Computed properties of InB4PSbAs3 (P1)

This crystal was modelled from InAl4PSb4 (I-4; itself made from AlSb by substitution) by replacing Al by B, then replacing 75% of the Sb by As in an ordered pattern.

How was it computed?
Our DFT code relaxed the cell in r2SCAN, with our DFT code's soft PAW datasets, plane waves to 500 eV, Gaussian smearing of 0.02 eV. That geometry also served for G0W0@HSE06 (VASP).

Computing times, on virtual CPUs of a shared AMD EPYC server
Method | k-points | One run
r2SCAN (our DFT code) | 6×6×6 | 2.8 min on 1 CPU
HSE06 (VASP) | 3×3×3 | not given
RS-DDH+SOC (our DFT code) | 3×3×3 | 4 min on 2 CPUs
G0W0@HSE06 (VASP) | 3×3×3 | not given
QSGW (VASP) | 2×2×2 | not given
RPA@r2SCAN (VASP) | n/a | not given
One run is the wall time to compute the 10-atom cell from scratch, at fixed geometry with those k-points, plus any analysis of its bands, orbitals and charges, which differs between methods. One run of RS-DDH+SOC (our DFT code) leaves out the run for its permittivity. The RPA's time for a cell covers about twenty starts of its program, on the primitive cell and several k-meshes, which count as one run.

The G0W0@HSE06 k-mesh misses a band edge, which was reached by a step of 0.44 eV along the r2SCAN bands. Spin-orbit coupling is left out of the properties listed below, though the crystal holds Sb. The formation energy's elemental references include orthorhombic P.

Where are the atoms?
The crystal is triclinic (P1). Its primitive cell in JSON:
{"lattice_angstrom": [[-4.0162, 4.0336, 2.5302], [4.0369, -4.037, 2.5681], [3.9671, 3.9879, -2.5356]], "species": ["B", "B", "B", "B", "P", "In", "As", "As", "As", "Sb"], "fractional": [[0.8228, 0.5846, 0.4184], [0.3688, 0.7985, 0.2145], [0.5857, 0.1735, 0.7797], [0.2111, 0.4367, 0.599], [0.2494, 0.7505, 0.5033], [0.0145, 0.0123, 0.9838], [0.5233, 0.174, 0.114], [0.0602, 0.4126, 0.8847], [0.5946, 0.4768, 0.6604], [0.8195, 0.9304, 0.3423]]}

What does the calculation predict?
Band gap (eV): r2SCAN gives 1.05, G0W0@HSE06 gives 1.63
Formation energy (eV/atom): r2SCAN gives 0.079
Volume per atom (Å³): r2SCAN gives 16.37
Mean static permittivity: r2SCAN gives 12.4

In r2SCAN the gap is indirect; the valence edge is mainly As p and B p. QSGW tends to overestimate gaps. The self-consistent QSGW in the program VASP gives a band gap of 1.58 eV.

What is known of its stability?
At 0 K, r2SCAN finds no imaginary vibration at the zone centre. In r2SCAN it is unstable against its elements. The RPA's numerical error is about 5 meV per atom in a crystal with a clear gap and 15 in one without, or at times three times that, so it doesn't resolve smaller differences. In RPA@r2SCAN (VASP), at the r2SCAN geometry, this crystal's formation energy from the elements is 0.046 eV/atom, and its energy of mixing from InB4PSb4 and InB4PAs4 in the I-4 structure is 20.0 meV/atom.